Computed properties of Co2Al2Pb (P-3m1)

This crystal was derived from Co2Al2Ge (P-3m1) by replacing Ge by Pb.

How was it computed?
VASP relaxed the cell in r2SCAN, with PBE PAW potentials (Al, Co, Pb_d), a 500 eV cutoff, Gaussian smearing of 0.1 eV. That geometry also served for the hybrid HSE06 (VASP). A copy was also relaxed with PBEsol (VASP) and the machine-learned potential PET-OMat-S.

Computing times, on virtual CPUs of a shared AMD EPYC server
Method | k-points | One run
r2SCAN (VASP) | 11×11×8 | not given
r2SCAN (GPAW) | 11×11×8 | 90 s on 8 CPUs
PBEsol (VASP) | 11×11×8 | not given
LAK (VASP) | 11×11×8 | not given
r2SCAN-L (VASP) | 11×11×8 | not given
HSE06 (VASP) | 10×10×6 | not given
PET-OMat-S | n/a | under 1 s on 1 CPU
One run is the wall time to compute the 5-atom cell from scratch, at fixed geometry with those k-points, plus any analysis of its bands, orbitals and charges, which differs between methods. HSE06 (VASP) takes its exact exchange from every second k-point along each axis.

The properties listed below are for a state with no moment on Co. HSE06 tends to make a metal's bands too wide and its moments too large, so a GGA is often nearer to measurement. The density of states is a broadened average over interpolated bands, and can be 20% or more from the value at the Fermi level itself.

Where are the atoms?
The crystal is trigonal (P-3m1). Its primitive cell in POSCAR format:
Co2Al2Pb
1.0
4.2489 0 0
-2.1245 3.6797 0
0 0 4.9149
Al Co Pb
2 2 1
Direct
0.3333 0.6667 0.6339
0.6667 0.3333 0.3661
0.3333 0.6667 0.1507
0.6667 0.3333 0.8493
0 0 0

What is known of its stability?
At 0 K, PET-OMat-S finds no imaginary vibration in a supercell of 40 atoms. In r2SCAN it is unstable against its elements.

What does the calculation predict?
Formation energy (eV/atom): r2SCAN gives 0.030, PBEsol gives −0.078, PET-OMat-S gives −0.038
Volume per atom (Å³): r2SCAN gives 15.37, PBEsol gives 15.26, PET-OMat-S gives 15.83
Bulk modulus (GPa): PET-OMat-S gives 120
Density of states at E_F (states/eV per atom): r2SCAN gives 0.68, HSE06 gives 0.43, PBEsol gives 0.71

It has no band gap in r2SCAN, and the states at the Fermi level are mainly Co d. It has none in HSE06 either. The hybrid HSE12s in the program VASP has no result, as it failed a test of convergence. RPA@r2SCAN in the program VASP has no result, as it didn't converge within the allowed steps.